Relaxed structures: KNbO2S

Biaxial strain was applied to KNbO2S in the (001) plane. Positive strain is tensile. Indices refer to the conventional cell of the ordered crystal (P4mm). The atoms and the rest of the lattice relaxed, so that the only stress is the imposed one.

KNbO2S (P4mm), +1.5% biaxial strain in the (001) plane, relaxed in PBE (VASP):
{"group": "P4mm", "cell": {"a": 3.906, "c": 6.282}, "sites": [["K", "1b", 0.5, 0.5, 0.6254], ["Nb", "1a", 0, 0, 0.0251], ["O", "2c", 0, 0.5, 0.9514], ["S", "1a", 0, 0, 0.3814]]}

KNbO2S (P4mm), +3% biaxial strain in the (001) plane, relaxed in PBE (VASP):
{"group": "P4mm", "cell": {"a": 3.964, "c": 6.144}, "sites": [["K", "1b", 0.5, 0.5, 0.6233], ["Nb", "1a", 0, 0, 0.0213], ["O", "2c", 0, 0.5, 0.9524], ["S", "1a", 0, 0, 0.3854]]}

KNbO2S (P4mm), +4.5% biaxial strain in the (001) plane, relaxed in PBE (VASP):
{"group": "P4mm", "cell": {"a": 4.022, "c": 5.99}, "sites": [["K", "1b", 0.5, 0.5, 0.6204], ["Nb", "1a", 0, 0, 0.0175], ["O", "2c", 0, 0.5, 0.9531], ["S", "1a", 0, 0, 0.3908]]}

KNbO2S (P4mm), +4.5% biaxial strain in the (001) plane, other dimensions held, relaxed in PBE (VASP):
{"group": "P4mm", "cell": {"a": 4.022, "c": 6.407}, "sites": [["K", "1b", 0.5, 0.5, 0.6306], ["Nb", "1a", 0, 0, 0.0215], ["O", "2c", 0, 0.5, 0.9558], ["S", "1a", 0, 0, 0.371]]}
